Relaxed structures: MgCd2ZnTe4

In MgCd2ZnTe4, every Mg atom was replaced by Be, Ca or Hg. Each began in the structure of MgCd2ZnTe4, and the atoms and the lattice relaxed within its symmetry.

MgCd2ZnTe4 (I-4), relaxed in r2SCAN (our DFT code):
{"group": "I-4", "cell": {"a": 6.422, "c": 12.836}, "sites": [["Cd", "2b", 0, 0, 0.5], ["Cd", "2d", 0, 0.5, 0.75], ["Mg", "2a", 0, 0, 0], ["Te", "8g", 0.2347, 0.2593, 0.1289], ["Zn", "2c", 0, 0.5, 0.25]]}

MgCd2ZnTe4 (I-4), relaxed in MS-B86bl (VASP):
{"group": "I-4", "cell": {"a": 6.455, "c": 12.902}, "sites": [["Cd", "2b", 0, 0, 0.5], ["Cd", "2d", 0, 0.5, 0.75], ["Mg", "2a", 0, 0, 0], ["Te", "8g", 0.2363, 0.2604, 0.1293], ["Zn", "2c", 0, 0.5, 0.25]]}

BeCd2ZnTe4 (I-4), relaxed in PBEsol (our DFT code):
{"group": "I-4", "cell": {"a": 6.189, "c": 12.133}, "sites": [["Be", "2a", 0, 0, 0], ["Cd", "2b", 0, 0, 0.5], ["Cd", "2d", 0, 0.5, 0.75], ["Te", "8g", 0.2128, 0.2365, 0.1193], ["Zn", "2c", 0, 0.5, 0.25]]}

BeCd2ZnTe4 (I-4), relaxed in LDA (VASP):
{"group": "I-4", "cell": {"a": 6.13, "c": 12.032}, "sites": [["Be", "2a", 0, 0, 0], ["Cd", "2b", 0, 0, 0.5], ["Cd", "2d", 0, 0.5, 0.75], ["Te", "8g", 0.2131, 0.2369, 0.1195], ["Zn", "2c", 0, 0.5, 0.25]]}

BeCd2ZnTe4 (I-4), relaxed in MS-B86bl (VASP):
{"group": "I-4", "cell": {"a": 6.274, "c": 12.261}, "sites": [["Be", "2a", 0, 0, 0], ["Cd", "2b", 0, 0, 0.5], ["Cd", "2d", 0, 0.5, 0.75], ["Te", "8g", 0.2132, 0.2368, 0.1195], ["Zn", "2c", 0, 0.5, 0.25]]}

CaCd2ZnTe4 (I-4), relaxed in PBEsol (our DFT code):
{"group": "I-4", "cell": {"a": 6.481, "c": 13.156}, "sites": [["Ca", "2a", 0, 0, 0], ["Cd", "2b", 0, 0, 0.5], ["Cd", "2d", 0, 0.5, 0.75], ["Te", "8g", 0.2245, 0.7512, 0.3639], ["Zn", "2c", 0, 0.5, 0.25]]}

CaCd2ZnTe4 (I-4), relaxed in LDA (VASP):
{"group": "I-4", "cell": {"a": 6.405, "c": 13.044}, "sites": [["Ca", "2a", 0, 0, 0], ["Cd", "2b", 0, 0, 0.5], ["Cd", "2d", 0, 0.5, 0.75], ["Te", "8g", 0.2248, 0.7507, 0.364], ["Zn", "2c", 0, 0.5, 0.25]]}

CaCd2ZnTe4 (I-4), relaxed in MS-B86bl (VASP):
{"group": "I-4", "cell": {"a": 6.594, "c": 13.336}, "sites": [["Ca", "2a", 0, 0, 0], ["Cd", "2b", 0, 0, 0.5], ["Cd", "2d", 0, 0.5, 0.75], ["Te", "8g", 0.2225, 0.7531, 0.3632], ["Zn", "2c", 0, 0.5, 0.25]]}

HgCd2ZnTe4 (I-4), relaxed in r2SCAN (our DFT code):
{"group": "I-4", "cell": {"a": 6.451, "c": 12.874}, "sites": [["Cd", "2b", 0, 0, 0.5], ["Cd", "2d", 0, 0.5, 0.75], ["Hg", "2a", 0, 0, 0], ["Te", "8g", 0.2371, 0.7384, 0.3694], ["Zn", "2c", 0, 0.5, 0.25]]}

HgCd2ZnTe4 (I-4), relaxed in PBEsol (our DFT code):
{"group": "I-4", "cell": {"a": 6.389, "c": 12.753}, "sites": [["Cd", "2b", 0, 0, 0.5], ["Cd", "2d", 0, 0.5, 0.75], ["Hg", "2a", 0, 0, 0], ["Te", "8g", 0.2375, 0.7388, 0.3695], ["Zn", "2c", 0, 0.5, 0.25]]}

HgCd2ZnTe4 (I-4), relaxed in LDA (VASP):
{"group": "I-4", "cell": {"a": 6.326, "c": 12.629}, "sites": [["Cd", "2b", 0, 0, 0.5], ["Cd", "2d", 0, 0.5, 0.75], ["Hg", "2a", 0, 0, 0], ["Te", "8g", 0.2371, 0.739, 0.3694], ["Zn", "2c", 0, 0.5, 0.25]]}

HgCd2ZnTe4 (I-4), relaxed in MS-B86bl (VASP):
{"group": "I-4", "cell": {"a": 6.469, "c": 12.889}, "sites": [["Cd", "2b", 0, 0, 0.5], ["Cd", "2d", 0, 0.5, 0.75], ["Hg", "2a", 0, 0, 0], ["Te", "8g", 0.2376, 0.2615, 0.13], ["Zn", "2c", 0, 0.5, 0.25]]}
